Trigonal Cu2Ga2Al from first principles

Cu2Ga2Al was modelled from Ni2Ga2Al (P-3m1) by replacing Ni by Cu.

The geometry is from r2SCAN (our DFT code, 500 eV cutoff) under symmetry constraints. Values from PBEsol (our DFT code) follow a separate relaxation.

Computing times, on virtual CPUs of a shared AMD EPYC server
Method | k-points | One run
r2SCAN (our DFT code) | 11×11×8 | 36 s on 1 CPU
PBEsol (our DFT code) | 11×11×8 | 22 s on 1 CPU
rSCAN (GPAW) | 11×11×8 | not given
HSE06 (our DFT code) | 9×9×7 | 44 s on 4 CPUs
RPA@r2SCAN (VASP) | n/a | not given
One run is the wall time to compute the 5-atom cell from scratch, at fixed geometry with those k-points, plus any analysis of its bands, orbitals and charges, which differs between methods. The RPA's time for a cell covers about twenty starts of its program, on the primitive cell and several k-meshes, which count as one run.

The plasma energy is the unscreened one, from the bands' slopes on the Fermi surface, which was sampled on a fine grid of its own, and not on the k-mesh. It is not the plasmon's energy, which is shifted by transitions between bands. Among metals that have been measured, Drude fits to optical data mostly come within 10% of such values for simple and noble metals. They are up to about 40% lower for transition metals and their compounds, and lower still for strongly correlated ones. The mean over directions is a root mean square. The product ρλ of resistivity and mean free path follows from the Fermi surface alone, which was sampled on a fine grid of its own, and not on the k-mesh. It assumes one mean free path λ for all electrons, and gives neither ρ nor λ by itself. The smaller it is, the less resistivity a thin film's or wire's surfaces add. As a guide to real films it is rough: among metals that have been measured, fits to resistivity against thickness match it for some, and are larger for most, at times tenfold. The mean over directions is a harmonic one.

The crystal is trigonal (P-3m1). Its primitive cell in extended XYZ format, in Å:
5
Lattice="4.1389 0 0 -2.0695 3.5844 0 0 0 4.9712" pbc="T T T"
Al 0 0 0
Cu 0 2.39 0.749
Cu 2.069 1.195 4.222
Ga 0 2.39 3.202
Ga 2.069 1.195 1.769

Property | Method and value
Formation energy (eV/atom) | r2SCAN gives −0.084, PBEsol gives −0.096
Volume per atom (Å³) | r2SCAN gives 14.75, PBEsol gives 14.69
Drude plasma energy (mean over directions), in eV | r2SCAN gives 7.28, PBEsol gives 7.31
Resistivity times mean free path, ρλ (mean over directions), in 10⁻¹⁶ Ω m² | r2SCAN gives 9.7, PBEsol gives 9.2

It has no band gap in r2SCAN. It has none in HSE06 either.

At 0 K, the machine-learned potential PET-OMat-S finds no imaginary vibration in a supercell of 40 atoms. The RPA's numerical error is about 5 meV per atom in a crystal with a clear gap and 15 in one without, or at times three times that, so it doesn't resolve smaller differences. In RPA@r2SCAN (VASP), at the r2SCAN geometry, this crystal's formation energy from the elements is −0.077 eV/atom.